Relaxed structures: MgCdHg2Te4

In MgCdHg2Te4, every Cd atom was replaced by Zn or Pb. Each began in the structure of MgCdHg2Te4, and the atoms and the lattice relaxed within its symmetry.

MgCdHg2Te4 (I-42m), relaxed in LDA (Quantum ESPRESSO):
{"group": "I-42m", "cell": {"a": 6.432, "c": 12.796}, "sites": [["Cd", "2b", 0, 0, 0.5], ["Hg", "4d", 0, 0.5, 0.25], ["Mg", "2a", 0, 0, 0], ["Te", "8i", 0.2484, 0.2484, 0.8768]]}

MgCdHg2Te4 (I-42m), relaxed in B3LYP (VASP):
{"group": "I-42m", "cell": {"a": 6.668, "c": 13.285}, "sites": [["Cd", "2b", 0, 0, 0.5], ["Hg", "4d", 0, 0.5, 0.25], ["Mg", "2a", 0, 0, 0], ["Te", "8i", 0.2461, 0.2461, 0.8778]]}

MgCdHg2Te4 (I-42m), relaxed in HSE06 (VASP):
{"group": "I-42m", "cell": {"a": 6.545, "c": 13.051}, "sites": [["Cd", "2b", 0, 0, 0.5], ["Hg", "4d", 0, 0.5, 0.25], ["Mg", "2a", 0, 0, 0], ["Te", "8i", 0.2471, 0.2471, 0.8765]]}

MgCdHg2Te4 (I-42m), relaxed in optB88-vdW (SIESTA):
{"group": "I-42m", "cell": {"a": 6.61, "c": 13.157}, "sites": [["Cd", "2b", 0, 0, 0.5], ["Hg", "4d", 0, 0.5, 0.25], ["Mg", "2a", 0, 0, 0], ["Te", "8i", 0.2468, 0.2468, 0.877]]}

MgZnHg2Te4 (I-42m), relaxed in LDA (Quantum ESPRESSO):
{"group": "I-42m", "cell": {"a": 6.347, "c": 12.505}, "sites": [["Hg", "4d", 0, 0.5, 0.25], ["Mg", "2a", 0, 0, 0], ["Te", "8i", 0.2396, 0.2396, 0.3822], ["Zn", "2b", 0, 0, 0.5]]}

MgZnHg2Te4 (I-42m), relaxed in B3LYP (VASP):
{"group": "I-42m", "cell": {"a": 6.562, "c": 13.055}, "sites": [["Hg", "4d", 0, 0.5, 0.25], ["Mg", "2a", 0, 0, 0], ["Te", "8i", 0.2426, 0.2426, 0.3827], ["Zn", "2b", 0, 0, 0.5]]}

MgZnHg2Te4 (I-42m), relaxed in optB88-vdW (SIESTA):
{"group": "I-42m", "cell": {"a": 6.514, "c": 12.952}, "sites": [["Hg", "4d", 0, 0.5, 0.25], ["Mg", "2a", 0, 0, 0], ["Te", "8i", 0.2419, 0.2419, 0.382], ["Zn", "2b", 0, 0, 0.5]]}

MgPbHg2Te4 (I-42m), relaxed in LDA (Quantum ESPRESSO):
{"group": "I-42m", "cell": {"a": 6.609, "c": 13.141}, "sites": [["Hg", "4d", 0, 0.5, 0.25], ["Mg", "2a", 0, 0, 0], ["Pb", "2b", 0, 0, 0.5], ["Te", "8i", 0.2295, 0.2295, 0.8682]]}

MgPbHg2Te4 (I-42m), relaxed in r2SCAN (VASP):
{"group": "I-42m", "cell": {"a": 6.76, "c": 13.306}, "sites": [["Hg", "4d", 0, 0.5, 0.25], ["Mg", "2a", 0, 0, 0], ["Pb", "2b", 0, 0, 0.5], ["Te", "8i", 0.2285, 0.2285, 0.8687]]}

MgPbHg2Te4 (I-42m), relaxed in B3LYP (VASP):
{"group": "I-42m", "cell": {"a": 6.882, "c": 13.557}, "sites": [["Hg", "4d", 0, 0.5, 0.25], ["Mg", "2a", 0, 0, 0], ["Pb", "2b", 0, 0, 0.5], ["Te", "8i", 0.2284, 0.2284, 0.8701]]}

MgPbHg2Te4 (I-42m), relaxed in HSE06 (VASP):
{"group": "I-42m", "cell": {"a": 6.74, "c": 13.365}, "sites": [["Hg", "4d", 0, 0.5, 0.25], ["Mg", "2a", 0, 0, 0], ["Pb", "2b", 0, 0, 0.5], ["Te", "8i", 0.2287, 0.2287, 0.8683]]}

MgPbHg2Te4 (I-42m), relaxed in optB88-vdW (SIESTA):
{"group": "I-42m", "cell": {"a": 6.806, "c": 13.429}, "sites": [["Hg", "4d", 0, 0.5, 0.25], ["Mg", "2a", 0, 0, 0], ["Pb", "2b", 0, 0, 0.5], ["Te", "8i", 0.2286, 0.2286, 0.8689]]}

MgPbHg2Te4 (I-42m), held on the lattice of MgCdHg2Te4, relaxed in PBEsol (VASP):
{"group": "I-42m", "cell": {"a": 6.502, "c": 12.941}, "sites": [["Hg", "4d", 0, 0.5, 0.25], ["Mg", "2a", 0, 0, 0], ["Pb", "2b", 0, 0, 0.5], ["Te", "8i", 0.2283, 0.2283, 0.8683]]}

MgPbHg2Te4 (I-42m), held on the lattice of MgCdHg2Te4, relaxed in LDA (Quantum ESPRESSO):
{"group": "I-42m", "cell": {"a": 6.432, "c": 12.796}, "sites": [["Hg", "4d", 0, 0.5, 0.25], ["Mg", "2a", 0, 0, 0], ["Pb", "2b", 0, 0, 0.5], ["Te", "8i", 0.2279, 0.2279, 0.8688]]}

MgPbHg2Te4 (I-42m), held on the lattice of MgCdHg2Te4, relaxed in B3LYP (VASP):
{"group": "I-42m", "cell": {"a": 6.668, "c": 13.283}, "sites": [["Hg", "4d", 0, 0.5, 0.25], ["Mg", "2a", 0, 0, 0], ["Pb", "2b", 0, 0, 0.5], ["Te", "8i", 0.227, 0.227, 0.8699]]}

MgPbHg2Te4 (I-42m), held on the lattice of MgCdHg2Te4, relaxed in HSE06 (VASP):
{"group": "I-42m", "cell": {"a": 6.545, "c": 13.051}, "sites": [["Hg", "4d", 0, 0.5, 0.25], ["Mg", "2a", 0, 0, 0], ["Pb", "2b", 0, 0, 0.5], ["Te", "8i", 0.2273, 0.2273, 0.8685]]}

MgPbHg2Te4 (I-42m), held on the lattice of MgCdHg2Te4, relaxed in optB88-vdW (SIESTA):
{"group": "I-42m", "cell": {"a": 6.611, "c": 13.155}, "sites": [["Hg", "4d", 0, 0.5, 0.25], ["Mg", "2a", 0, 0, 0], ["Pb", "2b", 0, 0, 0.5], ["Te", "8i", 0.2272, 0.2272, 0.8694]]}
